Relaxed structures from a DFT study of K on Si's site in SiC (F-43m)

They can include metastable forms, forms that only their symmetry keeps from distorting, and reference structures, such as a clean host or a free molecule. Many lattices were held, and may come from another functional.

A supercell with the defect (32 C, 1 K and 31 Si atoms, charge +1, net moment 2 μB), relaxed in r2SCAN:
64
Lattice="0 8.7081 0 -8.7081 0 0 0 0 8.7081" pbc="T T T"
Si -4.355 0.001 0
Si -2.231 2.232 0.005
Si -4.356 4.357 0
Si 0 4.355 0
Si -6.482 6.482 0.008
C -3.264 1.09 1.088
C -5.417 3.293 1.096
C -1.09 3.265 1.088
C -7.619 5.443 1.09
C -3.293 5.417 1.096
C -5.442 7.619 1.09
C -7.369 1.335 1.34
C -1.335 7.369 1.34
Si -2.227 0.006 2.228
Si -4.351 2.186 2.184
Si -0.005 2.228 2.228
Si -6.523 4.358 2.185
Si -2.186 4.352 2.185
Si -8.7 6.482 2.227
Si -4.358 6.523 2.185
Si -6.482 8.701 2.227
C -5.417 1.098 3.291
C -1.089 1.09 3.265
C -7.612 3.293 3.292
C -3.268 3.269 3.266
C -5.441 5.442 3.267
C -1.098 5.418 3.291
C -7.619 7.619 3.266
C -3.293 7.613 3.292
Si -2.187 2.187 4.348
Si -4.356 0.001 4.352
Si 0 0.001 4.354
Si -6.524 2.186 4.357
Si -4.355 4.355 4.354
Si 0 4.357 4.352
Si -6.523 6.524 4.351
Si -2.186 6.524 4.357
C -7.62 1.09 5.444
C -3.296 1.1 5.413
C -5.442 3.269 5.44
C -1.099 3.296 5.413
C -7.612 5.417 5.415
C -3.268 5.443 5.44
C -5.417 7.613 5.416
C -1.089 7.621 5.444
Si -6.481 0.006 6.481
Si -8.703 2.232 6.477
Si -4.36 2.187 6.522
Si -6.524 4.352 6.523
Si -2.187 4.361 6.522
Si -4.351 6.524 6.523
Si -0.005 6.481 6.481
Si -2.231 8.704 6.477
C -1.351 1.351 7.357
C -7.369 7.369 7.374
C -5.444 1.09 7.619
C -7.62 3.265 7.619
C -3.296 3.296 7.609
C -5.417 5.418 7.611
C -1.089 5.444 7.619
C -3.265 7.621 7.619
K -0.016 0.016 8.693
Si -6.481 2.228 8.703
Si -2.227 6.481 8.703

A supercell with the defect (108 C, 1 K and 107 Si atoms, charge +1, net moment 2 μB), relaxed in r2SCAN:
216
Lattice="0 13.0622 0 -13.0622 0 0 0 0 13.0622" pbc="T T T"
Si -8.702 -0.001 0
Si -4.36 0 -0.001
Si -6.531 2.18 -0.001
Si -2.239 2.239 0.003
Si -4.377 4.377 0.002
Si 0 4.36 -0.001
Si -10.881 6.531 -0.001
Si -6.531 6.531 0
Si -2.18 6.531 0
Si -8.685 8.685 0.002
Si 0.001 8.702 0
Si -10.825 10.825 0.005
Si -6.531 10.882 0
C -7.619 1.089 1.09
C -3.266 1.089 1.089
C -9.755 3.306 1.099
C -5.446 3.269 1.09
C -1.089 3.264 1.089
C -11.972 5.442 1.089
C -3.269 5.445 1.09
C -7.61 5.451 1.092
C -9.792 7.615 1.09
C -5.452 7.61 1.092
C -1.09 7.619 1.09
C -11.972 9.795 1.09
C -7.616 9.792 1.091
C -3.306 9.755 1.099
C -9.795 11.972 1.09
C -5.443 11.972 1.089
C -11.712 1.344 1.349
C -1.345 11.713 1.348
Si -6.531 0 2.18
Si -2.235 0.003 2.236
Si -8.691 2.186 2.187
Si -4.362 2.184 2.184
Si -0.002 2.235 2.237
Si -10.875 4.371 2.186
Si -6.53 4.359 2.182
Si -2.183 4.361 2.183
Si -8.702 6.532 2.182
Si -4.358 6.53 2.182
Si 0.001 6.531 2.18
Si -10.877 8.699 2.184
Si -6.531 8.702 2.182
Si -2.186 8.691 2.187
Si -13.057 10.825 2.236
Si -8.699 10.877 2.184
Si -4.37 10.875 2.186
Si -10.825 13.056 2.237
C -9.755 1.098 3.307
C -5.446 1.09 3.269
C -1.088 1.088 3.265
C -11.963 3.306 3.306
C -7.612 3.272 3.272
C -3.268 3.267 3.268
C -9.789 5.449 3.272
C -5.443 5.443 3.268
C -1.09 5.445 3.269
C -11.971 7.615 3.269
C -7.618 7.618 3.269
C -3.272 7.612 3.272
C -9.793 9.793 3.268
C -5.449 9.789 3.272
C -1.098 9.755 3.307
C -11.972 11.972 3.267
C -7.616 11.971 3.269
C -3.306 11.963 3.306
Si -4.376 0.002 4.376
Si 0.001 -0.001 4.359
Si -10.874 2.186 4.37
Si -6.53 2.182 4.359
Si -2.183 2.183 4.361
Si -8.703 4.358 4.358
Si -4.357 4.357 4.357
Si -0.001 4.376 4.376
Si -10.88 6.532 4.359
Si -6.53 6.531 4.356
Si -2.181 6.53 4.359
Si -13.06 8.685 4.376
Si -8.704 8.704 4.357
Si -4.358 8.703 4.358
Si -10.877 10.877 4.362
Si -6.531 10.88 4.359
Si -2.186 10.875 4.37
Si -8.685 13.059 4.376
C -11.972 1.089 5.442
C -3.269 1.09 5.445
C -9.789 3.272 5.449
C -5.443 3.268 5.443
C -1.09 3.269 5.445
C -7.617 5.444 5.444
C -3.269 5.443 5.443
C -9.793 7.618 5.443
C -5.444 7.617 5.444
C -11.971 9.792 5.446
C -7.618 9.793 5.443
C -3.272 9.789 5.449
C -9.792 11.971 5.446
C -1.09 11.972 5.442
C -7.61 1.091 5.452
C -11.97 5.451 5.452
C -1.091 7.61 5.452
C -5.452 11.97 5.452
Si -10.881 0 6.53
Si -6.531 -0.001 6.53
Si -2.18 0 6.53
Si -8.703 2.182 6.532
Si -4.359 2.182 6.529
Si 0.001 2.18 6.53
Si -10.88 4.359 6.532
Si -6.531 4.357 6.53
Si -2.182 4.359 6.529
Si -8.705 6.531 6.531
Si -4.356 6.531 6.53
Si 0 6.531 6.53
Si -10.88 8.702 6.53
Si -6.53 8.705 6.531
Si -2.181 8.703 6.532
Si -8.702 10.88 6.53
Si -4.358 10.88 6.532
Si 0.001 10.882 6.531
C -9.793 1.09 7.616
C -5.452 1.092 7.609
C -1.09 1.089 7.619
C -11.971 3.269 7.616
C -7.619 3.269 7.618
C -3.272 3.272 7.612
C -9.793 5.443 7.619
C -5.444 5.444 7.617
C -1.092 5.452 7.609
C -11.97 7.61 7.61
C -7.617 7.617 7.617
C -3.269 7.619 7.618
C -9.789 9.789 7.612
C -5.443 9.793 7.619
C -1.09 9.792 7.616
C -11.972 11.972 7.619
C -7.61 11.97 7.61
C -3.269 11.971 7.616
Si -8.685 0.002 8.685
Si 0 0 8.702
Si -10.878 2.184 8.7
Si -6.532 2.182 8.702
Si -2.187 2.187 8.69
Si -13.06 4.377 8.684
Si -8.704 4.357 8.704
Si -4.358 4.359 8.703
Si -10.88 6.53 8.702
Si -6.531 6.531 8.705
Si -2.182 6.532 8.702
Si -8.703 8.703 8.703
Si -4.357 8.704 8.704
Si -0.001 8.686 8.685
Si -10.875 10.875 8.691
Si -6.53 10.88 8.702
Si -2.183 10.878 8.7
Si -4.377 13.059 8.684
C -11.973 1.089 9.797
C -7.616 1.09 9.792
C -3.308 1.099 9.753
C -9.794 3.267 9.794
C -5.45 3.272 9.789
C -1.099 3.308 9.753
C -11.971 5.445 9.792
C -7.619 5.443 9.793
C -3.272 5.45 9.789
C -9.789 7.612 9.789
C -5.443 7.619 9.793
C -1.09 7.616 9.793
C -11.963 9.755 9.755
C -7.612 9.789 9.789
C -3.268 9.794 9.794
C -9.755 11.963 9.755
C -5.446 11.971 9.792
C -1.089 11.973 9.797
Si -10.825 0.002 10.826
Si -13.059 2.239 10.822
Si -0.002 10.825 10.826
Si -2.239 13.058 10.823
Si -6.531 0 10.881
Si -8.7 2.184 10.878
Si -4.371 2.187 10.874
Si -10.878 4.362 10.878
Si -6.532 4.359 10.879
Si -2.187 4.372 10.874
Si -8.703 6.53 10.879
Si -4.359 6.532 10.879
Si 0.001 6.531 10.882
Si -10.874 8.691 10.875
Si -6.53 8.703 10.88
Si -2.183 8.7 10.878
Si -8.691 10.875 10.875
Si -4.362 10.878 10.878
C -1.357 1.355 11.706
C -11.712 11.712 11.717
C -9.796 1.088 11.973
C -5.443 1.09 11.972
C -11.973 3.264 11.973
C -7.616 3.269 11.971
C -3.308 3.308 11.962
C -9.793 5.445 11.971
C -1.09 5.442 11.972
C -5.452 5.452 11.97
C -11.972 7.619 11.972
C -7.61 7.609 11.97
C -3.269 7.616 11.972
C -9.755 9.755 11.964
C -5.446 9.792 11.972
C -1.088 9.796 11.973
C -7.619 11.972 11.972
C -3.266 11.973 11.973
K -0.01 0.013 13.048
Si -10.825 2.236 13.059
Si -8.685 4.376 13.06
Si -4.376 8.685 13.06
Si -2.235 10.825 13.059

A supercell with the defect (32 C, 1 K and 31 Si atoms, charge +1, net moment 2 μB), relaxed in HSE06 with r2SCAN's correction to the forces for the k-mesh:
64
Lattice="0 8.6873 0 -8.6873 0 0 0 0 8.6873" pbc="T T T"
Si -2.224 2.226 0.004
Si -6.461 6.463 0.007
C -3.256 1.084 1.086
C -5.402 3.282 1.094
C -1.086 3.254 1.086
C -7.599 5.426 1.087
C -3.284 5.4 1.094
C -5.428 7.598 1.087
C -7.35 1.33 1.337
C -1.331 7.348 1.337
Si -2.221 0.005 2.222
Si -4.338 2.179 2.177
Si -0.004 2.223 2.222
Si -6.504 4.346 2.178
Si -2.177 4.34 2.177
Si -8.675 6.463 2.221
Si -4.344 6.506 2.178
Si -6.461 8.677 2.222
C -5.403 1.092 3.283
C -1.086 1.084 3.257
C -7.593 3.282 3.284
C -3.259 3.257 3.258
C -5.427 5.425 3.259
C -1.094 5.401 3.283
C -7.599 7.597 3.258
C -3.284 7.591 3.284
Si -6.505 2.179 4.344
Si -2.178 2.18 4.337
Si -8.685 4.344 4.34
Si -4.341 4.343 4.341
Si -6.504 6.506 4.339
Si -2.177 6.507 4.344
Si -8.684 8.686 4.342
Si -4.343 8.686 4.34
C -7.6 1.084 5.43
C -3.286 1.093 5.4
C -5.428 3.257 5.427
C -1.095 3.284 5.4
C -7.593 5.4 5.402
C -3.259 5.426 5.427
C -5.402 7.591 5.402
C -1.086 7.599 5.43
Si -6.46 0.006 6.462
Si -8.678 2.226 6.458
Si -4.346 2.18 6.504
Si -6.505 4.34 6.505
Si -2.178 4.347 6.505
Si -4.338 6.507 6.505
Si -0.004 6.462 6.461
Si -2.224 8.68 6.458
C -1.345 1.343 7.341
C -7.35 7.348 7.354
C -5.43 1.084 7.601
C -7.601 3.254 7.6
C -3.286 3.284 7.591
C -5.403 5.401 7.592
C -1.086 5.427 7.601
C -3.256 7.599 7.6
K -0.01 0.013 8.672
Si -6.46 2.223 8.679
Si -8.684 4.343 8.685
Si -4.343 4.344 8.686
Si -2.221 6.462 8.679
Si -4.341 8.686 8.685

A supercell with the defect (32 C, 1 K and 31 Si atoms, charge +1, net moment 2 μB), relaxed in PBEsol with r2SCAN's correction to the forces for the k-mesh:
64
Lattice="0 8.7165 0 -8.7165 0 0 0 0 8.7165" pbc="T T T"
Si -2.234 2.236 0.009
Si -8.713 4.358 0.002
Si -4.36 4.362 0.004
Si -6.491 6.493 0.015
Si -4.356 8.714 0.002
C -3.266 1.087 1.092
C -5.421 3.292 1.101
C -1.089 3.264 1.092
C -7.622 5.44 1.096
C -3.293 5.419 1.101
C -5.441 7.621 1.096
C -7.378 1.319 1.34
C -1.321 7.377 1.34
Si -2.218 0.002 2.227
Si -4.353 2.185 2.186
Si 0 2.22 2.227
Si -6.526 4.358 2.189
Si -2.183 4.355 2.186
Si -8.699 6.493 2.223
Si -4.357 6.528 2.189
Si -6.491 8.701 2.223
C -5.423 1.097 3.295
C -1.089 1.087 3.273
C -7.617 3.292 3.297
C -3.271 3.269 3.27
C -5.445 5.443 3.274
C -1.098 5.421 3.295
C -7.622 7.621 3.277
C -3.293 7.615 3.297
Si -2.186 2.187 4.35
Si -6.528 2.185 4.361
Si -8.711 4.362 4.354
Si -4.356 4.358 4.359
Si -6.526 6.528 4.358
Si -2.183 6.53 4.361
Si -8.713 8.714 4.359
Si -4.36 8.712 4.354
C -3.302 1.103 5.417
C -5.449 3.269 5.448
C -1.105 3.3 5.417
C -7.617 5.419 5.425
C -3.271 5.447 5.448
C -5.421 7.615 5.425
C -7.626 1.087 5.453
C -1.089 7.625 5.453
Si -6.488 0.002 6.496
Si -8.706 2.236 6.481
Si -4.365 2.187 6.529
Si -6.528 4.355 6.531
Si -2.186 4.367 6.529
Si -4.353 6.53 6.531
Si 0 6.49 6.496
Si -2.234 8.707 6.481
C -1.375 1.373 7.344
C -7.378 7.377 7.397
C -5.446 1.087 7.63
C -7.626 3.264 7.63
C -3.302 3.3 7.614
C -5.423 5.421 7.62
C -1.089 5.444 7.63
C -3.266 7.625 7.63
K -0.047 0.049 8.667
Si -6.488 2.22 8.715
Si -2.218 6.49 8.715
